InZnBi (Cm)

This crystal was built from InSnSb (Cm) by replacing Sn by Ge, then replacing Sb by Bi, then replacing Ge by Zn.

Method
Structure relaxed by PBEsol in our DFT code. Relaxed separately: the hybrid HSE06 (our DFT code) and the machine-learned potential PET-OMAD-S.

Computing times, on virtual CPUs of a shared AMD EPYC server
Method | k-points | One run
PBEsol (our DFT code) | 9×9×5 | 2.5 min on 1 CPU
r2SCAN (our DFT code) | 9×9×5 | 1.9 min on 1 CPU
HSE06 (our DFT code) | 7×7×4 | 4.3 min on 4 CPUs
PET-OMAD-S | n/a | under 1 s on 1 CPU
One run is the wall time to compute the 6-atom cell from scratch, at fixed geometry with those k-points, plus any analysis of its bands, orbitals and charges, which differs between methods.

The cell's proportions changed by 47% as it relaxed. A machine-learned potential finds that this structure, once disturbed, distorts and gains at least 18 meV per atom. HSE06 tends to make a metal's bands too wide and its moments too large, so a GGA is often nearer to measurement. The density of states is a broadened average over interpolated bands, and can be 20% or more from the value at the Fermi level itself.

Properties
Property | Method and value
Formation energy (eV/atom) | PBEsol gives 0.115, HSE06 gives 0.110, PET-OMAD-S gives 0.098
Volume per atom (Å³) | PBEsol gives 24.77, HSE06 gives 25.91, PET-OMAD-S gives 24.73
Density of states at E_F (states/eV per atom) | PBEsol gives 0.47, HSE06 gives 0.37
Highest phonon at Γ (cm⁻¹) | PET-OMAD-S gives 178

It has no band gap in PBEsol, and the states at the Fermi level are mainly Bi p and In p. It has none in HSE06 either. Local-orbital PBEsol in the program CP2K has no result, as it failed a test of convergence.

Stability
At 0 K, r2SCAN in our DFT code finds almost no stiffness against one strain. In PBEsol it is unstable against its elements.

Structure
The crystal is monoclinic (Cm). Its primitive cell in POSCAR format:
InZnBi
1.0
3.9115 -2.8384 0.1192
3.9115 2.8384 0.1192
-2.1756 0 6.6271
In Zn Bi
2 2 2
Direct
0.027 0.027 0.9969
0.1351 0.1351 0.5382
0.3694 0.3694 0.3116
0.3695 0.3695 0.9472
0.6164 0.6164 0.7174
0.732 0.732 0.262